Magnetic moments of K2Fe2V4O13 (C2/m)

The starting structure is that of K2Fe2Nb4O13 (C2/m), with Nb replaced by V.

VASP relaxed the atoms and the lattice in PBE+U, with PBE PAW potentials (O, K_sv, V_pv, Fe_pv), a 520 eV cutoff, Gaussian smearing of 0.05 eV, U = 3.25 eV on V d, U = 5.3 eV on Fe d and 6×6×3 k-points along the computed cell's own vectors. r2SCAN was run once at that geometry, with no U, from the same starting spins. The spins are collinear and spin–orbit coupling is left out, so no moment has an orbital part. An atom's moment is the part within a sphere round it, so the atoms' moments needn't add up to the cell's. In a test, such moments on V to Ni lay typically 0.2 to 0.4 μB from measured ordered moments. In a test, a search of spin orders like the one below ended with antiparallel spins for three in four known antiferromagnets, and with parallel ones for seven in eight ferromagnets.

Computing times, on virtual CPUs of a shared Intel Xeon server
Method | k-points | Work | Runs | Total CPU time
PBE+U (VASP) | 6×6×3 | 1 cell of 21 atoms, relaxed | 12 | 15 h
r2SCAN (VASP) | 6×6×3 | 1 cell of 21 atoms, fixed geometry | 1 | 2.3 h
A total includes any relaxation, mostly from another method's geometry, and further runs for band edges, spin states, other properties or references, whose cells and meshes can differ.

A machine-learned potential finds that the relaxed structure, once disturbed, distorts and gains about 5 meV per atom or more. The PBE+U formation energy is against the pure elements, each relaxed by the same method but with no U on V or Fe. It includes the fitted corrections of Wang et al. (2021) that the Materials Project uses: −0.687 eV for each O, −1.700 eV for each V and −2.256 eV for each Fe. In a test on known compounds, such values lay typically 0.05 eV per atom from measured enthalpies, and over 0.18 in one case of ten. It doesn't show whether the crystal is stable against other compounds.

The crystal is monoclinic (C2/m). Its 21-atom cell in JSON:
{"lattice_angstrom": [[0.0, -3.8568, 0.0], [-7.8196, 1.9284, -0.0605], [1.5673, 0.0, -9.0049]], "species": ["O", "O", "O", "O", "O", "O", "O", "O", "O", "O", "O", "O", "O", "K", "K", "V", "V", "V", "V", "Fe", "Fe"], "fractional": [[0.6315, 0.2629, 0.6156], [0.3685, 0.7371, 0.3844], [0.0, 0.0, 0.5], [0.6996, 0.3993, 0.9342], [0.3004, 0.6007, 0.0658], [0.1682, 0.3364, 0.4181], [0.8318, 0.6636, 0.5819], [0.0731, 0.1463, 0.8142], [0.7708, 0.5416, 0.2541], [0.2292, 0.4584, 0.7459], [0.9269, 0.8537, 0.1858], [0.1361, 0.2721, 0.1089], [0.8639, 0.7279, 0.8911], [0.5474, 0.0947, 0.2676], [0.4526, 0.9053, 0.7323], [0.8337, 0.6674, 0.064], [0.8809, 0.7618, 0.4234], [0.1663, 0.3326, 0.936], [0.1191, 0.2382, 0.5766], [0.7538, 0.5077, 0.7271], [0.2462, 0.4923, 0.2729]]}

Spin moments in μB, in the same order of atoms:
PBE+U: −0.11 0.11 0.00 −0.06 0.06 0.12 −0.12 0.01 0.15 −0.15 −0.01 0.04 −0.04 0.00 0.00 0.00 0.94 0.00 −0.94 −4.30 4.30
r2SCAN: −0.08 0.08 0.00 −0.08 0.08 0.14 −0.14 0.02 0.18 −0.18 −0.02 0.05 −0.05 0.00 0.00 0.01 0.76 −0.01 −0.75 −4.04 4.04

Net spin moment of the 21-atom cell: PBE+U gives 0.00 μB, r2SCAN gives 0.00 μB
Formation energy: PBE+U gives −2.211 eV/atom
Volume: PBE+U gives 12.95 Å³ per atom

In PBE+U the state given has antiparallel spins that cancel, and a gap at the computed k-points. Its spins started with sizes of 3 μB on some of the V and 5 μB on Fe. The crystal was first relaxed from a start with parallel spins, and two other patterns of signs were then tried at that geometry. The lower lay 5 meV per atom of Fe or V below the first state, so it was relaxed in its turn and is the one given. The first had parallel spins, with a net moment of 12.00 μB for this cell. So small a difference leaves the true order open. The relaxation kept the symmetry of the atoms and their starting spins. Any distortions of under 0.02 Å were then averaged out.